Hexagonal ZrZnIn from first principles

ZrZnIn was built from ZrAuIn (P63/mmc) by replacing Au by Zn.

How was it computed?
Structure relaxed by r2SCAN in our DFT code. Relaxed separately: PBEsol (our DFT code).

Computing times, on virtual CPUs of a shared AMD EPYC server
Method | k-points | One run
r2SCAN (our DFT code) | 10×10×7 | 36 s on 1 CPU
PBEsol (our DFT code) | 10×10×7 | 20 s on 1 CPU
MS0 (VASP) | 10×10×7 | not given
r2SCAN+rVV10 (our DFT code) | 10×10×7 | 20 s on 1 CPU
HSE06 (our DFT code) | 8×8×6 | 32 s on 6 CPUs
HISS (our DFT code) | 8×8×6 | 34 s on 6 CPUs
One run is the wall time to compute the 6-atom cell from scratch, at fixed geometry with those k-points, plus any analysis of its bands, orbitals and charges, which differs between methods.

A machine-learned potential finds that this structure, once disturbed, distorts and gains at least 73 meV per atom. The plasma energy is the unscreened one, from the bands' slopes on the Fermi surface, which was sampled on a fine grid of its own, and not on the k-mesh. It is not the plasmon's energy, which is shifted by transitions between bands. Among metals that have been measured, Drude fits to optical data mostly come within 10% of such values for simple and noble metals. They are up to about 40% lower for transition metals and their compounds, and lower still for strongly correlated ones. The mean over directions is a root mean square. The product ρλ of resistivity and mean free path follows from the Fermi surface alone, which was sampled on a fine grid of its own, and not on the k-mesh. It assumes one mean free path λ for all electrons, and gives neither ρ nor λ by itself. The smaller it is, the less resistivity a thin film's or wire's surfaces add. As a guide to real films it is rough: among metals that have been measured, fits to resistivity against thickness match it for some, and are larger for most, at times tenfold. The mean over directions is a harmonic one.

Where are the atoms?
{"space_group": "P63/mmc (No. 194)", "abc_angstrom": [4.768, 4.768, 5.903], "angles": [90, 90, 120], "sites": [["Zr", "2c", 0.3333, 0.6667, 0.25], ["In", "2a", 0, 0, 0], ["Zn", "2d", 0.6667, 0.3333, 0.25]]}

What does the calculation predict?
Property | r2SCAN | PBEsol
Formation energy (eV/atom) | −0.190 | −0.178
Volume per atom (Å³) | 19.37 | 18.91
Drude plasma energy (mean over directions), in eV | 3.62 | 3.61
Resistivity times mean free path, ρλ (mean over directions), in 10⁻¹⁶ Ω m² | 14.5 | 14.4

It has no band gap in r2SCAN, and the states at the Fermi level are mainly Zr d. It has none in HSE06 or HISS either.

What is known of its stability?
At 0 K, PBEsol finds it unstable against strain.